Relaxed structures: Al2SiTe

In Al2SiTe, every Te atom was replaced by O, S or Se. Each began in the structure of Al2SiTe, and the atoms and the lattice relaxed within its symmetry.

Al2SiTe (I-42d), relaxed in r2SCAN:
{"group": "I-42d", "cell": {"a": 5.958, "c": 11.914}, "sites": [["Al", "8d", 0.2043, 0.75, 0.125], ["Si", "4a", 0, 0, 0], ["Te", "4b", 0, 0, 0.5]]}

Al2SiSe (I-42d), held on the lattice of Al2SiTe, relaxed in r2SCAN:
{"group": "I-42d", "cell": {"a": 5.958, "c": 11.914}, "sites": [["Al", "8d", 0.2253, 0.75, 0.125], ["Se", "4b", 0, 0, 0.5], ["Si", "4a", 0, 0, 0]]}

Al2SiSe (I-42d), held on the lattice of Al2SiTe, relaxed in PBEsol:
{"group": "I-42d", "cell": {"a": 5.936, "c": 11.885}, "sites": [["Al", "8d", 0.2269, 0.75, 0.125], ["Se", "4b", 0, 0, 0.5], ["Si", "4a", 0, 0, 0]]}
